Relaxed structures: CoNi2

Films of CoNi2 with (100) faces were cut to different thicknesses. Each has the bulk's composition, and bare surfaces. Indices refer to the conventional cell of the ordered crystal (C2/m). On the cubic axes of the simpler crystal in which Co and Ni aren't told apart, (100) is of the type {111}. The in-plane lattice was held at the bulk's, and all atoms relaxed.

The (100) surface of CoNi2 (C2/m), 6.0 Å film, spin-polarized, relaxed in PBEsol (VASP):
6
Lattice="2.4429 0 0 0 4.2506 0 0 0 17.0422" pbc="T T F"
Ni 0 1.406 6.547
Co 1.221 3.525 6.552
Ni 1.221 2.118 8.521
Ni 0 4.243 8.521
Co 1.221 0.711 10.491
Ni 0 2.83 10.495

The (100) surface of CoNi2 (C2/m), 12.0 Å film, spin-polarized, relaxed in PBEsol (VASP):
12
Lattice="2.4429 0 0 0 4.2506 0 0 0 23.034" pbc="T T F"
Ni 0 1.406 6.539
Co 1.221 3.526 6.554
Ni 1.221 2.118 8.511
Ni 0 4.246 8.518
Co 1.221 0.691 10.544
Ni 0 2.817 10.513
Co 0 1.412 12.49
Ni 1.221 3.536 12.521
Ni 1.221 2.107 14.516
Ni 0 4.236 14.523
Ni 1.221 0.697 16.495
Co 0 2.827 16.48

The (100) surface of CoNi2 (C2/m), 18.0 Å film, spin-polarized, relaxed in PBEsol (VASP):
18
Lattice="2.4429 0 0 0 4.2506 0 0 0 29.0259" pbc="T T F"
Ni 0 1.402 6.538
Co 1.221 3.521 6.552
Ni 1.221 2.112 8.511
Ni 0 4.24 8.516
Co 1.221 0.69 10.544
Ni 0 2.813 10.51
Co 0 1.404 12.493
Ni 1.221 3.528 12.515
Ni 1.221 2.11 14.513
Ni 0 4.236 14.513
Ni 1.221 0.692 16.51
Co 0 2.817 16.533
Ni 0 1.408 18.515
Co 1.221 3.531 18.482
Ni 1.221 2.109 20.515
Ni 0 4.231 20.51
Co 1.221 0.7 22.474
Ni 0 2.819 22.487
